Crystal record: FeZn (Pm-3m)

FeZn was derived from MnZn (Pm-3m) by replacing Mn by Fe.

Structure relaxed by PBEsol in the program GPAW. Also run on that structure: the hybrid HSE03 (VASP). Relaxed separately: the machine-learned potential PET-OMat-S and r2SCAN (GPAW).

Computing times, on virtual CPUs of a shared Intel Xeon server
Method | k-points | One run
PBEsol (GPAW) | 12×12×12 | 40 s on 2 CPUs
r2SCAN (GPAW) | 12×12×12 | 67 s on 2 CPUs
HSE03 (VASP) | 7×7×7 | not given
PET-OMat-S | n/a | under 1 s on 1 CPU
One run is the wall time to compute the 2-atom cell from scratch, at fixed geometry with those k-points, plus any analysis of its bands, orbitals and charges, which differs between methods.

A machine-learned potential finds that this structure, once disturbed, distorts and gains at least 112 meV per atom. The Fermi velocity is from interpolated bands, which at times puts it 10 to 20% too low. The density of states is a broadened average over interpolated bands, and can be 20% or more from the value at the Fermi level itself. Bulk FeZn was computed with parallel spins. At its relaxed geometry under PBEsol, the lower of two antiparallel starts ends about 50 meV per magnetic atom higher, and no other order was tried.

The crystal is cubic (Pm-3m). Its primitive cell in extended XYZ format, in Å:
2
Lattice="2.8786 0 0 0 2.8786 0 0 0 2.8786" pbc="T T T"
Fe 0 0 0
Zn 1.439 1.439 1.439

At 0 K, PBEsol finds it unstable against strain, though r2SCAN finds no imaginary vibration at the zone centre. In PBEsol it is unstable against its elements.

Property | Method and value
Formation energy (eV/atom) | PBEsol gives 0.109, PET-OMat-S gives 0.114
Spin moment per atom (μB) | PBEsol gives 0.97, r2SCAN gives 1.35, HSE03 gives 1.45
Volume per atom (Å³) | PBEsol gives 11.93, PET-OMat-S gives 12.67
Density of states at E_F (states/eV per atom) | PBEsol gives 1.06, r2SCAN gives 0.52
Highest phonon at Γ (cm⁻¹) | PBEsol gives 276, PET-OMat-S gives 251
Mean Fermi velocity (10⁵ m/s) | PBEsol gives 2.9, r2SCAN gives 5.6

It has no band gap in PBEsol, and the states at the Fermi level are mainly Fe d.